Relaxed structures: TiNbGaC

One point defect at a time was put into TiNbGaC: Ga vacancy (next to 6 Ga and 6 Ti); Ti-on-Nb antisite; C interstitial. The perfect cell has 32 atoms. Its lattice was held, and the atoms relaxed.

A neutral Ga vacancy (next to 6 Ga and 6 Ti) in TiNbGaC (P-6m2), 32-atom cell, relaxed in r2SCAN:
{"group": "P-6m2", "cell": {"a": 6.168, "c": 13.541}, "sites": [["C", "2i", "2/3", "1/3", 0.2587], ["C", "6n", 0.1668, 0.3335, 0.2601], ["Ga", "1c", "1/3", "2/3", 0], ["Ga", "3j", 0.332, 0.166, 0], ["Ga", "3k", 0.509, 0.018, 0.5], ["Nb", "2g", 0, 0, 0.1642], ["Nb", "6n", 0.0015, 0.5008, 0.1641], ["Ti", "2h", "1/3", "2/3", 0.3438], ["Ti", "6n", 0.3354, 0.1677, 0.3409]]}

A neutral Ga vacancy (next to 6 Ga and 6 Ti) in TiNbGaC (P-6m2), 32-atom cell, relaxed in PBEsol:
{"group": "P-6m2", "cell": {"a": 6.125, "c": 13.469}, "sites": [["C", "2i", "2/3", "1/3", 0.2587], ["C", "6n", 0.1667, 0.3333, 0.2594], ["Ga", "1c", "1/3", "2/3", 0], ["Ga", "3j", 0.3325, 0.1663, 0], ["Ga", "3k", 0.5044, 0.0089, 0.5], ["Nb", "2g", 0, 0, 0.1645], ["Nb", "6n", 0.0011, 0.5005, 0.1645], ["Ti", "2h", "1/3", "2/3", 0.3428], ["Ti", "6n", 0.3348, 0.1674, 0.3411]]}

A neutral Ti-on-Nb antisite in TiNbGaC (P-6m2), 32-atom cell, relaxed in r2SCAN:
{"group": "P3m1", "cell": {"a": 6.168, "c": 13.541}, "sites": [["C", "1c", "2/3", "1/3", 0.2563], ["C", "1c", "2/3", "1/3", 0.7432], ["C", "3d", 0.1657, 0.3315, 0.2553], ["C", "3d", 0.1669, 0.3338, 0.7431], ["Ga", "1a", 0, 0, 0.4996], ["Ga", "1b", "1/3", "2/3", 0.0008], ["Ga", "3d", 0.0011, 0.5006, 0.4994], ["Ga", "3d", 0.3253, 0.1626, 0.0015], ["Nb", "1a", 0, 0, 0.8374], ["Nb", "3d", 0.0004, 0.5002, 0.1626], ["Nb", "3d", 0.5001, 0.0002, 0.8382], ["Ti", "1a", 0, 0, 0.1657], ["Ti", "1b", "1/3", "2/3", 0.3389], ["Ti", "1b", "1/3", "2/3", 0.6604], ["Ti", "3d", 0.3326, 0.1663, 0.3386], ["Ti", "3d", 0.3337, 0.1668, 0.6604]]}

A neutral Ti-on-Nb antisite in TiNbGaC (P-6m2), 32-atom cell, relaxed in PBEsol:
{"group": "P3m1", "cell": {"a": 6.125, "c": 13.469}, "sites": [["C", "1c", "2/3", "1/3", 0.256], ["C", "1c", "2/3", "1/3", 0.7436], ["C", "3d", 0.1657, 0.3313, 0.255], ["C", "3d", 0.1669, 0.3337, 0.7435], ["Ga", "1a", 0, 0, 0.4997], ["Ga", "1b", "1/3", "2/3", 0.0007], ["Ga", "3d", 0.0009, 0.5004, 0.4995], ["Ga", "3d", 0.3262, 0.1631, 0.0015], ["Nb", "1a", 0, 0, 0.8372], ["Nb", "3d", 0.0003, 0.5002, 0.1628], ["Nb", "3d", 0.5001, 0.0002, 0.8379], ["Ti", "1a", 0, 0, 0.1656], ["Ti", "1b", "1/3", "2/3", 0.3388], ["Ti", "1b", "1/3", "2/3", 0.6606], ["Ti", "3d", 0.3325, 0.1663, 0.3386], ["Ti", "3d", 0.3336, 0.1668, 0.6606]]}

A neutral C interstitial in TiNbGaC (P-6m2), 32-atom cell, relaxed in r2SCAN:
{"group": "P3m1", "cell": {"a": 6.168, "c": 13.541}, "sites": [["C", "1a", 0, 0, 0.0801], ["C", "1a", 0, 0, 0.2688], ["C", "1a", 0, 0, 0.7406], ["C", "3d", 0.001, 0.5005, 0.7414], ["C", "3d", 0.0022, 0.5011, 0.2587], ["Ga", "1b", "1/3", "2/3", 0.5003], ["Ga", "1c", "2/3", "1/3", 0.9982], ["Ga", "3d", 0.1704, 0.3408, 0.9984], ["Ga", "3d", 0.3384, 0.1692, 0.5001], ["Nb", "1b", "1/3", "2/3", 0.1623], ["Nb", "1b", "1/3", "2/3", 0.8369], ["Nb", "3d", 0.3292, 0.1646, 0.1638], ["Nb", "3d", 0.3335, 0.1667, 0.8356], ["Ti", "1c", "2/3", "1/3", 0.3399], ["Ti", "1c", "2/3", "1/3", 0.6596], ["Ti", "3d", 0.1669, 0.3339, 0.659], ["Ti", "3d", 0.1685, 0.3369, 0.3414]]}

A neutral C interstitial in TiNbGaC (P-6m2), 32-atom cell, relaxed in PBEsol:
{"group": "P3m1", "cell": {"a": 6.125, "c": 13.469}, "sites": [["C", "1a", 0, 0, 0.0789], ["C", "1a", 0, 0, 0.2675], ["C", "1a", 0, 0, 0.7412], ["C", "3d", 0.0008, 0.5004, 0.7417], ["C", "3d", 0.0025, 0.5012, 0.2583], ["Ga", "1b", "1/3", "2/3", 0.5003], ["Ga", "1c", "2/3", "1/3", 0.9985], ["Ga", "3d", 0.1713, 0.3425, 0.9983], ["Ga", "3d", 0.3371, 0.1685, 0.5001], ["Nb", "1b", "1/3", "2/3", 0.1629], ["Nb", "1b", "1/3", "2/3", 0.8366], ["Nb", "3d", 0.3295, 0.1648, 0.1642], ["Nb", "3d", 0.3335, 0.1668, 0.8355], ["Ti", "1c", "2/3", "1/3", 0.3398], ["Ti", "1c", "2/3", "1/3", 0.6597], ["Ti", "3d", 0.1669, 0.3338, 0.6593], ["Ti", "3d", 0.1684, 0.3368, 0.3413]]}
